Relaxed structures: Sr3Au9Ag2

In Sr3Au9Ag2, one Au atom in 18 (8-fold site) was replaced by Ni, Zn or Ga. All runs used one cell of 28 atoms, in which the atoms and the lattice relaxed.

Sr3Au9Ag2 (C2/m), relaxed in r2SCAN:
{"group": "C2/m", "cell": {"a": 14.506, "b": 9.918, "c": 4.586, "beta": 108.31}, "sites": [["Ag", "4h", 0, 0.3107, 0.5], ["Au", "2b", 0, 0.5, 0], ["Au", "8j", 0.1262, 0.282, 0.1268], ["Au", "8j", 0.1649, 0.137, 0.6653], ["Sr", "2a", 0, 0, 0], ["Sr", "4i", 0.2015, 0.5, 0.7016]]}

Sr3Au9Ag2 (C2/m), relaxed in HSE06:
{"group": "C2/m", "cell": {"a": 14.608, "b": 9.925, "c": 4.624, "beta": 108.27}, "sites": [["Ag", "4h", 0, 0.3085, 0.5], ["Au", "2b", 0, 0.5, 0], ["Au", "8j", 0.1251, 0.2813, 0.1256], ["Au", "8j", 0.1672, 0.1382, 0.6672], ["Sr", "2a", 0, 0, 0], ["Sr", "4i", 0.2009, 0.5, 0.7013]]}

Ni substituting for Au (8-fold site) in Sr3Au9Ag2 (C2/m), 1 in 18, relaxed in r2SCAN:
{"group": "C2/m", "cell": {"a": 14.586, "b": 9.65, "c": 9.235, "beta": 108.41}, "sites": [["Ag", "8j", 0.0004, 0.3322, 0.7481], ["Au", "2b", 0, 0.5, 0], ["Au", "8j", 0.12, 0.298, 0.5598], ["Au", "8j", 0.1284, 0.2806, 0.0648], ["Au", "8j", 0.1603, 0.1415, 0.8247], ["Au", "8j", 0.1617, 0.1417, 0.3367], ["Ni", "2d", 0, 0.5, 0.5], ["Sr", "2a", 0, 0, 0], ["Sr", "2c", 0, 0, 0.5], ["Sr", "4i", 0.2059, 0.5, 0.3522], ["Sr", "4i", 0.2096, 0.5, 0.8553]]}

Ni substituting for Au (8-fold site) in Sr3Au9Ag2 (C2/m), 1 in 18, relaxed in PBEsol:
{"group": "C2/m", "cell": {"a": 14.302, "b": 9.602, "c": 9.145, "beta": 108.53}, "sites": [["Ag", "8j", 0.0001, 0.3266, 0.7493], ["Au", "2b", 0, 0.5, 0], ["Au", "8j", 0.1191, 0.2956, 0.5594], ["Au", "8j", 0.1271, 0.279, 0.0639], ["Au", "8j", 0.164, 0.1416, 0.8264], ["Au", "8j", 0.1667, 0.1423, 0.339], ["Ni", "2d", 0, 0.5, 0.5], ["Sr", "2a", 0, 0, 0], ["Sr", "2c", 0, 0, 0.5], ["Sr", "4i", 0.2027, 0.5, 0.3505], ["Sr", "4i", 0.2063, 0.5, 0.8541]]}

Ni substituting for Au (8-fold site) in Sr3Au9Ag2 (C2/m), 1 in 18, relaxed in HSE06:
{"group": "C2/m", "cell": {"a": 14.625, "b": 9.714, "c": 9.284, "beta": 108.24}, "sites": [["Ag", "8j", 0.0001, 0.3264, 0.7492], ["Au", "2b", 0, 0.5, 0], ["Au", "8j", 0.1187, 0.2957, 0.5595], ["Au", "8j", 0.1273, 0.2799, 0.0644], ["Au", "8j", 0.1634, 0.1417, 0.8266], ["Au", "8j", 0.1653, 0.1421, 0.3381], ["Ni", "2d", 0, 0.5, 0.5], ["Sr", "2a", 0, 0, 0], ["Sr", "2c", 0, 0, 0.5], ["Sr", "4i", 0.2036, 0.5, 0.3519], ["Sr", "4i", 0.2071, 0.5, 0.854]]}

Zn substituting for Au (8-fold site) in Sr3Au9Ag2 (C2/m), 1 in 18, relaxed in r2SCAN:
{"group": "C2/m", "cell": {"a": 14.639, "b": 9.673, "c": 9.26, "beta": 108.44}, "sites": [["Ag", "8j", 0.0004, 0.3213, 0.2475], ["Au", "2b", 0, 0.5, 0], ["Au", "8j", 0.1214, 0.297, 0.5605], ["Au", "8j", 0.1298, 0.2809, 0.0653], ["Au", "8j", 0.1603, 0.1406, 0.8249], ["Au", "8j", 0.1636, 0.1408, 0.3371], ["Sr", "2a", 0, 0, 0], ["Sr", "2c", 0, 0, 0.5], ["Sr", "4i", 0.2064, 0.5, 0.3498], ["Sr", "4i", 0.2087, 0.5, 0.8574], ["Zn", "2d", 0, 0.5, 0.5]]}

Zn substituting for Au (8-fold site) in Sr3Au9Ag2 (C2/m), 1 in 18, relaxed in PBEsol:
{"group": "C2/m", "cell": {"a": 14.37, "b": 9.607, "c": 9.182, "beta": 108.58}, "sites": [["Ag", "8j", 0.0009, 0.3158, 0.2468], ["Au", "2b", 0, 0.5, 0], ["Au", "8j", 0.1199, 0.294, 0.5599], ["Au", "8j", 0.1286, 0.2795, 0.0648], ["Au", "8j", 0.1643, 0.141, 0.8272], ["Au", "8j", 0.1692, 0.1416, 0.3398], ["Sr", "2a", 0, 0, 0], ["Sr", "2c", 0, 0, 0.5], ["Sr", "4i", 0.2033, 0.5, 0.3477], ["Sr", "4i", 0.2054, 0.5, 0.8563], ["Zn", "2d", 0, 0.5, 0.5]]}

Zn substituting for Au (8-fold site) in Sr3Au9Ag2 (C2/m), 1 in 18, relaxed in HSE06:
{"group": "C2/m", "cell": {"a": 14.735, "b": 9.719, "c": 9.327, "beta": 108.6}, "sites": [["Ag", "8j", 0.0005, 0.3152, 0.2464], ["Au", "2b", 0, 0.5, 0], ["Au", "8j", 0.1204, 0.2947, 0.5597], ["Au", "8j", 0.1288, 0.2802, 0.0642], ["Au", "8j", 0.1634, 0.1411, 0.8264], ["Au", "8j", 0.1674, 0.1416, 0.3384], ["Sr", "2a", 0, 0, 0], ["Sr", "2c", 0, 0, 0.5], ["Sr", "4i", 0.2046, 0.5, 0.3485], ["Sr", "4i", 0.207, 0.5, 0.8566], ["Zn", "2d", 0, 0.5, 0.5]]}

Ga substituting for Au (8-fold site) in Sr3Au9Ag2 (C2/m), 1 in 18, relaxed in r2SCAN:
{"group": "C2/m", "cell": {"a": 14.633, "b": 9.665, "c": 9.293, "beta": 108.56}, "sites": [["Ag", "8j", 0.0005, 0.3201, 0.2448], ["Au", "2b", 0, 0.5, 0], ["Au", "8j", 0.1221, 0.2987, 0.561], ["Au", "8j", 0.1306, 0.2802, 0.0657], ["Au", "8j", 0.1605, 0.1408, 0.8245], ["Au", "8j", 0.1639, 0.1411, 0.3381], ["Ga", "2d", 0, 0.5, 0.5], ["Sr", "2a", 0, 0, 0], ["Sr", "2c", 0, 0, 0.5], ["Sr", "4i", 0.2064, 0.5, 0.3495], ["Sr", "4i", 0.2088, 0.5, 0.8579]]}

Ga substituting for Au (8-fold site) in Sr3Au9Ag2 (C2/m), 1 in 18, relaxed in PBEsol:
{"group": "C2/m", "cell": {"a": 14.4, "b": 9.583, "c": 9.217, "beta": 108.72}, "sites": [["Ag", "8j", 0.0008, 0.3158, 0.2447], ["Au", "2b", 0, 0.5, 0], ["Au", "8j", 0.1212, 0.2968, 0.5605], ["Au", "8j", 0.1294, 0.2791, 0.0651], ["Au", "8j", 0.1638, 0.1413, 0.8264], ["Au", "8j", 0.1685, 0.142, 0.3402], ["Ga", "2d", 0, 0.5, 0.5], ["Sr", "2a", 0, 0, 0], ["Sr", "2c", 0, 0, 0.5], ["Sr", "4i", 0.2041, 0.5, 0.3475], ["Sr", "4i", 0.2063, 0.5, 0.8573]]}

Ga substituting for Au (8-fold site) in Sr3Au9Ag2 (C2/m), 1 in 18, relaxed in HSE06:
{"group": "C2/m", "cell": {"a": 14.746, "b": 9.674, "c": 9.369, "beta": 108.6}, "sites": [["Ag", "8j", 0.0007, 0.3151, 0.244], ["Au", "2b", 0, 0.5, 0], ["Au", "8j", 0.1211, 0.2984, 0.5606], ["Au", "8j", 0.1297, 0.2795, 0.0652], ["Au", "8j", 0.1633, 0.1419, 0.8257], ["Au", "8j", 0.1675, 0.1425, 0.3401], ["Ga", "2d", 0, 0.5, 0.5], ["Sr", "2a", 0, 0, 0], ["Sr", "2c", 0, 0, 0.5], ["Sr", "4i", 0.2052, 0.5, 0.3485], ["Sr", "4i", 0.2078, 0.5, 0.8575]]}
